RuCo5Cu2 (Immm)

This crystal was modelled from RuNi5Cu2 (Immm) by replacing Ni by Co.

How was it computed?
The geometry is from r2SCAN (VASP, 500 eV cutoff) under symmetry constraints. Single-point runs followed with vdW-DF2 (VASP). Values from PBEsol (VASP) and the machine-learned potential SevenNet-l3i5 follow a separate relaxation.

Computing times, on virtual CPUs of a shared Intel Xeon server
Method | k-points | One run
r2SCAN (VASP) | 10×10×10 | not given
r2SCAN (GPAW) | 10×10×10 | 29 min on 8 CPUs
PBEsol (VASP) | 10×10×10 | not given
vdW-DF2 (VASP) | 10×10×10 | not given
SevenNet-l3i5 | n/a | under 1 s on 1 CPU
PBEsol+DMFT (w2dynamics) | 8×8×8 | not given
One run is the wall time to compute the 8-atom cell from scratch, at fixed geometry with those k-points, plus any analysis of its bands, orbitals and charges, which differs between methods. DMFT's k-points and times are for primitive cells, which can have fewer atoms, and one run covers its bands and all the iterations of its loop.

r2SCAN tends to overstate a metal's moments. vdW-DF2 is the second nonlocal van der Waals functional, made for molecules. The density of states is a broadened average over interpolated bands, and can be 20% or more from the value at the Fermi level itself. The spins were started parallel, and another order may lie lower.

What does the calculation predict?
Property | r2SCAN | PBEsol | SevenNet-l3i5 | vdW-DF2
Formation energy (eV/atom) | 0.142 | 0.190 | 0.155 | n/a
Spin moment per atom (μB) | 1.35 | 0.95 | n/a | 0.96
Volume per atom (Å³) | 11.62 | 11.00 | 11.39 | n/a
Bulk modulus (GPa) | n/a | n/a | 230 | n/a
Density of states within 0.4 eV of E_F (states/eV per atom) | 0.78 | 1.33 | n/a | 1.41

It has no band gap in r2SCAN, and the states at the Fermi level are mainly Co d. Dynamical mean-field theory (PBEsol+DMFT in w2dynamics; U = 7.3 eV and J = 0.88 eV on Co d; U = 9.4 eV and J = 0.98 eV on Cu d; U = 4.7 eV and J = 0.62 eV on Ru d) describes the paramagnet at 600 K. Such results depend on U and J. The paramagnet is a metal whose quasiparticles are damped, so its mass enhancement is rough. It has a mass enhancement of 2.5 and unscreened d moments of up to 1.0 μB.

What is known of its stability?
At 0 K, SevenNet-l3i5 finds no imaginary vibration in a supercell of 64 atoms. In r2SCAN it is unstable against its elements.

Where are the atoms?
{"space_group": "Immm (No. 71)", "abc_angstrom": [5.047, 5.11, 7.211], "angles": [90, 90, 90], "sites": [["Co", "2a", 0, 0, 0], ["Co", "8k", 0.25, 0.25, 0.25], ["Cu", "2c", 0, 0, 0.5], ["Cu", "2d", 0, 0.5, 0], ["Ru", "2b", 0.5, 0, 0]]}